Relaxed structures: HfNbSn2S8

Sheets with different numbers of layers were taken from layered HfNbSn2S8, stacked as in the bulk. Each sheet stands free in vacuum, and its atoms and in-plane lattice relaxed.

HfNbSn2S8 (Pm), relaxed in rVV10:
{"group": "Pm", "cell": {"a": 8.66, "b": 3.63, "c": 8.712, "beta": 95.93}, "sites": [["Hf", "1b", 0.7492, 0.5, 0.2622], ["Nb", "1a", 0.5078, 0, 0.4918], ["S", "1a", 0.0318, 0, 0.7036], ["S", "1a", 0.4676, 0, 0.7742], ["S", "1a", 0.5379, 0, 0.2107], ["S", "1a", 0.9562, 0, 0.3018], ["S", "1b", 0.2112, 0.5, 0.0448], ["S", "1b", 0.3045, 0.5, 0.4493], ["S", "1b", 0.7095, 0.5, 0.5483], ["S", "1b", 0.7812, 0.5, 0.9663], ["Sn", "1a", 0.9965, 0, 0.0014], ["Sn", "1b", 0.2467, 0.5, 0.7456]]}

A sheet of HfNbSn2S8 (Pm), 1 layer, relaxed in r2SCAN+D3(BJ):
12
Lattice="12.6442 0 0 0 3.5777 0 0 0 16.0388" pbc="T T F"
S 2.151 0 6.528
S 5.3 1.789 6.48
S 8.331 0 6.613
S 11.595 1.789 6.571
Nb 6.232 0 7.943
Hf 3.228 1.789 7.947
Sn 0.021 0 8.037
Sn 9.479 1.789 8.068
S 4.269 0 9.434
S 7.254 1.789 9.388
S 10.544 0 9.536
S 1.14 1.789 9.467

A sheet of HfNbSn2S8 (Pm), 1 layer, relaxed in rVV10:
12
Lattice="12.8745 0 0 0 3.6291 0 0 0 16.0388" pbc="T T F"
S 5.394 1.815 6.448
S 2.205 0 6.487
S 8.446 0 6.61
S 11.81 1.815 6.559
Nb 6.353 0 7.935
Hf 3.294 1.815 7.904
Sn 0.03 0 8.051
Sn 9.653 1.815 8.11
S 4.332 0 9.414
S 7.339 1.815 9.41
S 1.198 1.815 9.483
S 10.754 0 9.601

A sheet of HfNbSn2S8 (Pm), 2 layers, relaxed in r2SCAN+D3(BJ):
24
Lattice="12.6398 0 0 0 3.5744 0 0 0 21.8566" pbc="T T F"
S 2.162 0 6.49
S 5.309 1.787 6.485
S 11.583 1.787 6.498
S 8.304 0 6.57
Hf 3.22 1.787 7.921
Sn 0.011 0 7.969
Nb 6.201 0 7.972
Sn 9.462 1.787 7.986
S 4.243 0 9.435
S 1.121 1.787 9.412
S 7.258 1.787 9.375
S 10.53 0 9.458
S 11.591 1.787 12.333
S 8.442 0 12.386
S 5.244 1.787 12.429
S 1.983 0 12.462
Nb 12.526 0 13.786
Hf 9.526 1.787 13.804
Sn 6.318 0 13.896
Sn 3.126 1.787 13.924
S 0.906 1.787 15.24
S 10.566 0 15.289
S 7.434 1.787 15.324
S 4.194 0 15.391

A sheet of HfNbSn2S8 (Pm), 2 layers, relaxed in rVV10:
24
Lattice="12.8843 0 0 0 3.6279 0 0 0 21.8566" pbc="T T F"
S 2.239 0 6.479
S 5.423 1.814 6.505
S 11.82 1.814 6.487
S 8.422 0 6.589
Hf 3.292 1.814 7.913
Sn 0.021 0 7.996
Nb 6.319 0 8.031
Sn 9.652 1.814 8.011
S 7.367 1.814 9.436
S 4.313 0 9.465
S 10.746 0 9.519
S 1.183 1.814 9.452
S 8.627 0 12.33
S 11.805 1.814 12.286
S 1.97 0 12.422
S 5.345 1.814 12.375
Nb 12.774 0 13.757
Hf 9.716 1.814 13.76
Sn 6.445 0 13.871
Sn 3.183 1.814 13.928
S 0.88 1.814 15.236
S 10.756 0 15.259
S 7.601 1.814 15.314
S 4.288 0 15.415
